Magnetic moments of ZrFe6Ge6 (P6/mmm)

The starting structure is Materials Project mp-981356.

Method
VASP relaxed the atoms and the lattice in PBE, with PBE PAW potentials (Fe_pv, Ge_d, Zr_sv), a 520 eV cutoff, Gaussian smearing of 0.1 eV and 6×6×3 k-points along the computed cell's own vectors. The spins are collinear and spin–orbit coupling is left out, so no moment has an orbital part. An atom's moment is the part within a sphere round it, so the atoms' moments needn't add up to the cell's. In a test, such moments on V to Ni lay typically 0.2 to 0.4 μB from measured ordered moments. In a test, a search of spin orders like the one below ended with antiparallel spins for three in four known antiferromagnets, and with parallel ones for seven in eight ferromagnets.

Computing times, on virtual CPUs of a shared Intel Xeon server
Method | k-points | Work | Runs | Total CPU time
PBE (VASP) | 6×6×3 | 1 cell of 13 atoms, relaxed | 8 | 11 h
A total includes any relaxation, mostly from another method's geometry, and further runs for band edges, spin states, other properties or references, whose cells and meshes can differ.

The PBE formation energy is against the pure elements, each relaxed by the same method, and has no fitted corrections. In a test on known compounds, such values lay typically 0.05 eV per atom from measured enthalpies, and over 0.18 in one case of ten. It doesn't show whether the crystal is stable against other compounds.

Results
Net spin moment of the 13-atom cell: PBE gives 0.00 μB
Formation energy: PBE gives −0.274 eV/atom
Volume: PBE gives 13.86 Å³ per atom

In PBE the state given has antiparallel spins that cancel, and no gap or one of under 0.1 eV. Its spins started with sizes of 3 μB on Fe. The crystal was first relaxed from a start with parallel spins, and two other patterns of signs were then tried at that geometry. The lower lay 40 meV per atom of Fe below the first state, so it was relaxed in its turn and is the one given. The first had parallel spins, with a net moment of 10.53 μB for this cell. An order that wasn't tried may lie lower. The relaxation kept the symmetry of the atoms and their starting spins. Any distortions of under 0.02 Å were then averaged out.

Structure
The crystal is hexagonal (P6/mmm). Its 13-atom cell in JSON:
{"lattice_angstrom": [[5.069, 0.0, 0.0], [-2.5345, 4.3899, 0.0], [0.0, 0.0, 8.0944]], "species": ["Fe", "Fe", "Fe", "Fe", "Fe", "Fe", "Ge", "Ge", "Ge", "Ge", "Ge", "Ge", "Zr"], "fractional": [[0.0, 0.5, 0.2497], [0.5, 0.0, 0.2497], [0.5, 0.5, 0.2497], [0.5, 0.0, 0.7503], [0.5, 0.5, 0.7503], [0.0, 0.5, 0.7503], [0.6667, 0.3333, 0.0], [0.3333, 0.6667, 0.0], [0.0, 0.0, 0.3406], [0.3333, 0.6667, 0.5], [0.6667, 0.3333, 0.5], [0.0, 0.0, 0.6594], [0.0, 0.0, 0.0]]}

Spin moments in μB, in the same order of atoms:
PBE: 2.04 2.04 2.04 −2.04 −2.04 −2.04 0.00 0.00 −0.04 0.00 0.00 0.04 0.00